Hexagonal Ni2Cu7 from first principles

The starting structure is a calculated one from the Alexandria database (agm003289097).

The geometry is from r2SCAN (our DFT code, 500 eV cutoff) under symmetry constraints. Values from PBEsol (our DFT code), the machine-learned potential PET-OMat-S and the hybrid HSE06 (our DFT code) follow a separate relaxation.

Computing times, on virtual CPUs of a shared AMD EPYC server
Method | k-points | One run
r2SCAN (our DFT code) | 5×5×12 | 83 s on 1 CPU
r2SCAN (VASP) | 5×5×12 | not given
PBEsol (our DFT code) | 5×5×12 | 55 s on 1 CPU
MS0 (VASP) | 5×5×12 | not given
r2SCAN+rVV10 (our DFT code) | 5×5×12 | 2.1 min on 1 CPU
HSE06 (our DFT code) | 5×5×11 | 3.1 min on 6 CPUs
PET-OMat-S | n/a | under 1 s on 1 CPU
One run is the wall time to compute the 9-atom cell from scratch, at fixed geometry with those k-points, plus any analysis of its bands, orbitals and charges, which differs between methods.

The properties listed below are for a state with no moment on Ni. HSE06 tends to make a metal's bands too wide and its moments too large, so a GGA is often nearer to measurement. The density of states is a broadened average over interpolated bands, and can be 20% or more from the value at the Fermi level itself.

{"space_group": "P-62m (No. 189)", "abc_angstrom": [6.897, 6.897, 2.463], "angles": [90, 90, 120], "sites": [["Ni", "2c", 0.3333, 0.6667, 0], ["Cu", "1b", 0, 0, 0.5], ["Cu", "3f", 0, 0.6906, 0], ["Cu", "3g", 0, 0.3607, 0.5]]}

At 0 K, PBEsol finds it unstable, with imaginary vibration at the zone centre (down to 35i cm⁻¹). In r2SCAN it is unstable against its elements.

Formation energy (eV/atom): r2SCAN gives 0.077, PBEsol gives 0.063, PET-OMat-S gives 0.057, HSE06 gives 0.105
Bulk modulus (GPa): PBEsol gives 178, PET-OMat-S gives 154
Density of states within 0.4 eV of E_F (states/eV per atom): r2SCAN gives 0.63, PBEsol gives 0.68, HSE06 gives 0.34
Shear modulus (GPa): PBEsol gives 49, PET-OMat-S gives 40